Relaxed structures: SrZrNb2O8

The amount of As in SrZrNb2O8 was varied, by putting it in place of one O atom (site 1 of 4) in cells of 24 and 12 atoms. In each cell the atoms and the lattice relaxed.

As substituting for O (site 1 of 4) in SrZrNb2O8 (C2), 6.25% As, spin-polarized, relaxed in PBE (VASP) (doubtful):
24
Lattice="0.4631 -6.263 -4.0791 -0.8794 5.965 -3.5753 7.4681 -0.8446 0.0261" pbc="T T T"
O 1.243 0.45 -6.647
O 3.847 -1.718 -6.13
Sr 4.823 0.664 -6.019
As -0.196 -0.626 -5.929
O -0.36 2.524 -5.539
O 4.237 -4.338 -5.292
Nb 1.369 1.682 -5.131
Zr 4.212 -2.443 -4.223
O 2.029 -2.545 -4.126
O 4.704 2.673 -3.902
Nb 3.186 3.96 -3.873
O 6.269 -3.001 -3.847
O 1.622 0.317 -3.83
Zr 6.722 2.846 -3.793
O 4.623 -0.478 -3.703
Nb 0.591 -1.484 -3.563
O 1.389 3.124 -3.524
O 6.514 1.289 -2.429
O 3.835 -3.456 -2.338
Nb 4.79 0.522 -2.018
O 0.343 -0.842 -1.764
O 3.227 -0.771 -1.46
Sr 1.261 1.396 -1.417
O 5.53 -0.385 -0.567

As substituting for O (site 1 of 4) in SrZrNb2O8 (C2), 12.5% As, relaxed in PBE (VASP):
12
Lattice="3.3626 -0.4846 -3.8695 -4.0639 0.3065 -4.1649 -4.3351 6.4031 0.0094" pbc="T T T"
As -5.353 5.688 -5.983
Sr -2.789 1.836 -5.935
O -0.275 2.486 -5.588
O -2.737 3.802 -4.295
O 1.309 0.33 -4.247
Zr -0.279 4.085 -4.071
O -5.778 4.144 -3.765
O -2.697 0.4 -3.726
Nb -4.024 4.992 -3.749
O -0.9 2.367 -2.765
Nb -2.455 1.565 -2.07
O -4.24 5.655 -1.957
